Crystal record: Be2Cd (Fd-3m)

Be2Cd was modelled from Be2Ag (Fd-3m) by replacing Ag by Cd.

GPAW relaxed the cell in PBE, with GPAW's PBE PAW data sets, plane waves to 550 eV, Gaussian smearing of 0.1 eV. A copy was also relaxed with the machine-learned potential PET-MAD-S 1.6 and PBEsol (VASP).

Computing times, on virtual CPUs of a shared server
Method | k-points | One run
PBE (GPAW) | 10×10×10 | 41 s on 2 CPUs
PBEsol (VASP) | 10×10×10 | not given
LAK (VASP) | 10×10×10 | not given
PET-MAD-S 1.6 | n/a | under 1 s on 1 CPU
One run is the wall time to compute the 6-atom cell from scratch, at fixed geometry with those k-points, plus any analysis of its bands, orbitals and charges, which differs between methods.

The density of states is a broadened average over interpolated bands, and can be 20% or more from the value at the Fermi level itself.

The crystal is cubic (Fd-3m). Its primitive cell in fractional coordinates:
a, b, c = 4.705, 4.705, 4.705 Å; α, β, γ = 60°, 60°, 60°
Be 0.125 0.125 0.625
Be 0.125 0.625 0.125
Be 0.125 0.125 0.125
Be 0.625 0.125 0.125
Cd 0.75 0.75 0.75
Cd 0.5 0.5 0.5

Property | PBE | PET-MAD-S 1.6 | PBEsol
Formation energy (eV/atom) | 0.260 | 0.238 | 0.232
Volume per atom (Å³) | 12.28 | 12.28 | 11.95
Bulk modulus (GPa) | 100 | 105 | n/a
Density of states at E_F (states/eV per atom) | 0.13 | n/a | 0.13
Shear modulus (GPa) | 53 | 53 | n/a
Debye temperature from elasticity (K) | 431 | 430 | n/a
Highest phonon at Γ (cm⁻¹) | 526 | 529 | n/a

It has no band gap in PBE.

At 0 K, PBE finds no imaginary vibration at the zone centre. In PBE it is unstable against its elements.